Computed properties of LaPrPt10 (Immm)

This crystal was derived from CePt5 (P6/mmm) by replacing Ce by Pr, then replacing 50% of the Pr by La in an ordered pattern.

We optimised the atoms and lattice with plane-wave PBEsol in VASP, keeping the symmetry. We then ran the hybrid HSE06 (our DFT code) and LDA+U (our DFT code; an effective U of 6 eV on Pr f (orthogonalised atomic orbitals)) on the result.

Computing times, on virtual CPUs of a shared AMD EPYC server
Method | k-points | One run
PBEsol (VASP) | 7×7×7 | not given
LDA+U (our DFT code) | 7×7×7 | 4.8 min on 2 CPUs
r2SCAN (VASP) | 7×7×7 | not given
HSE06 (our DFT code) | 7×7×7 | 13 min on 16 CPUs
HISS (our DFT code) | 7×7×7 | 25 min on 16 CPUs
One run is the wall time to compute the 12-atom cell from scratch, at fixed geometry with those k-points, plus any analysis of its bands, orbitals and charges, which differs between methods.

PBEsol: Without U the 4f levels lie too near the Fermi level. HSE06: An open 4f shell can settle in one of several states, which need not be the lowest. LDA+U: An open 4f shell can settle in one of several states, which need not be the lowest. HSE06 tends to make a metal's bands too wide and its moments too large, so a GGA is often nearer to measurement. The density of states is a broadened average over interpolated bands, and can be 20% or more from the value at the Fermi level itself. The spins were started parallel, and another order may lie lower.

data_LaPrPt10
_symmetry_space_group_name_H-M 'Immm'
_symmetry_Int_Tables_number 71
_cell_length_a 5.356
_cell_length_b 8.753
_cell_length_c 9.268
_cell_angle_alpha 90
_cell_angle_beta 90
_cell_angle_gamma 90
loop_
_atom_site_label
_atom_site_fract_x
_atom_site_fract_y
_atom_site_fract_z
La1 0 0 0
Pr1 0 0.5 0
Pt1 0 0 0.3363
Pt2 0.5 0 0.1702
Pt3 0.5 0.248 0
Pt4 0.25 0.25 0.25

At 0 K, the machine-learned potential PET-OMat-S finds no imaginary vibration in a supercell of 24 atoms.

Formation energy (eV/atom): PBEsol gives −0.700
Spin moment per atom (μB): PBEsol gives 0.15, HSE06 gives 0.17, LDA+U gives 0.17
Volume per atom (Å³): PBEsol gives 18.10
Density of states within 0.4 eV of E_F (states/eV per atom): PBEsol gives 1.15, HSE06 gives 0.53, LDA+U gives 0.67

It has no band gap in PBEsol, and the states at the Fermi level are mainly Pr f and Pt d. It has none in HSE06 or HISS either. PBEsol in our DFT code has no result, as it didn't converge within the allowed steps.